Relaxed structures: Al

Films of Al with (0001) faces were cut to different thicknesses. Each has the bulk's composition, and bare surfaces. The in-plane lattice was held at the bulk's, and all atoms relaxed.

The (0001) surface of Al (P63/mmc), 4.7 Å film, relaxed in r2SCAN (VASP):
2
Lattice="2.8081 0 0 -1.404 2.4319 0 0 0 15.3508" pbc="T T F"
Al 0 0 6.495
Al 0 1.621 8.856

The (0001) surface of Al (P63/mmc), 4.7 Å film, relaxed in PBEsol+D3(BJ) (GPAW):
2
Lattice="2.7935 0 0 -1.3967 2.4192 0 0 0 15.3508" pbc="T T F"
Al 0 0 6.484
Al 0 1.613 8.867

The (0001) surface of Al (P63/mmc), 7.1 Å film, relaxed in r2SCAN (VASP):
3
Lattice="2.8081 0 0 -1.404 2.4319 0 0 0 17.7016" pbc="T T F"
Al 0 0 6.52
Al 0 1.621 8.851
Al 0 0 11.181

The (0001) surface of Al (P63/mmc), 7.1 Å film, relaxed in PBEsol+D3(BJ) (GPAW):
3
Lattice="2.7935 0 0 -1.3967 2.4192 0 0 0 17.7016" pbc="T T F"
Al 0 0 6.509
Al 0 1.613 8.851
Al 0 0 11.193

The (0001) surface of Al (P63/mmc), 11.8 Å film, relaxed in r2SCAN (VASP):
5
Lattice="2.8081 0 0 -1.404 2.4319 0 0 0 22.4032" pbc="T T F"
Al 0 0 6.502
Al 0 1.621 8.857
Al 0 0 11.202
Al 1.404 0.811 13.547
Al 0 0 15.901

The (0001) surface of Al (P63/mmc), 11.8 Å film, relaxed in PBEsol+D3(BJ) (GPAW):
5
Lattice="2.7935 0 0 -1.3967 2.4192 0 0 0 22.4032" pbc="T T F"
Al 0 0 6.488
Al 0 1.613 8.859
Al 0 0 11.202
Al 1.397 0.806 13.545
Al 0 0 15.915

The (0001) surface of Al (P63/mmc), 16.5 Å film, relaxed in r2SCAN (VASP):
7
Lattice="2.8081 0 0 -1.404 2.4319 0 0 0 27.1049" pbc="T T F"
Al 0 0 6.504
Al 0 1.621 8.871
Al 0 0 11.208
Al 1.404 0.811 13.552
Al 0 0 15.897
Al 0 1.621 18.234
Al 0 0 20.601

The (0001) surface of Al (P63/mmc), 16.5 Å film, relaxed in PBEsol+D3(BJ) (GPAW):
7
Lattice="2.7935 0 0 -1.3967 2.4192 0 0 0 27.1049" pbc="T T F"
Al 0 0 6.521
Al 0 1.613 8.892
Al 0 0 11.223
Al 1.397 0.806 13.552
Al 0 0 15.882
Al 0 1.613 18.213
Al 0 0 20.584

The (0001) surface of Al (P63/mmc), 16.5 Å film, relaxed in SCAN (GPAW):
7
Lattice="2.8164 0 0 -1.4082 2.4391 0 0 0 27.1049" pbc="T T F"
Al 0 0 6.396
Al 0 1.626 8.802
Al 0 0 11.175
Al 1.408 0.813 13.552
Al 0 0 15.93
Al 0 1.626 18.303
Al 0 0 20.709
